Relaxed structures: NaLiBa6N2

Biaxial strain was applied to NaLiBa6N2 in the (0001) plane. Positive strain is tensile. The atoms and the rest of the lattice relaxed, so that the only stress is the imposed one.

NaLiBa6N2 (P-6m2), +1% biaxial strain in the (0001) plane, relaxed in PBEsol (VASP):
{"group": "P-6m2", "cell": {"a": 8.339, "c": 6.838}, "sites": [["Ba", "3j", 0.1875, 0.3751, 0], ["Ba", "3k", 0.0433, 0.5217, 0.5], ["Li", "1b", 0, 0, 0.5], ["N", "2h", "1/3", "2/3", 0.2498], ["Na", "1e", "2/3", "1/3", 0]]}

NaLiBa6N2 (P-6m2), +2% biaxial strain in the (0001) plane, relaxed in PBEsol (VASP):
{"group": "P-6m2", "cell": {"a": 8.422, "c": 6.833}, "sites": [["Ba", "3j", 0.1886, 0.3773, 0], ["Ba", "3k", 0.0455, 0.5227, 0.5], ["Li", "1b", 0, 0, 0.5], ["N", "2h", "1/3", "2/3", 0.2498], ["Na", "1e", "2/3", "1/3", 0]]}

NaLiBa6N2 (P-6m2), +3% biaxial strain in the (0001) plane, relaxed in PBEsol (VASP):
{"group": "P-6m2", "cell": {"a": 8.504, "c": 6.828}, "sites": [["Ba", "3j", 0.1898, 0.3795, 0], ["Ba", "3k", 0.0477, 0.5238, 0.5], ["Li", "1b", 0, 0, 0.5], ["N", "2h", "1/3", "2/3", 0.2499], ["Na", "1e", "2/3", "1/3", 0]]}

NaLiBa6N2 (P-6m2), +3% biaxial strain in the (0001) plane, other dimensions held, relaxed in PBEsol (VASP):
{"group": "P-6m2", "cell": {"a": 8.504, "c": 6.843}, "sites": [["Ba", "3j", 0.1898, 0.3796, 0], ["Ba", "3k", 0.0478, 0.5239, 0.5], ["Li", "1b", 0, 0, 0.5], ["N", "2h", "1/3", "2/3", 0.2499], ["Na", "1e", "2/3", "1/3", 0]]}
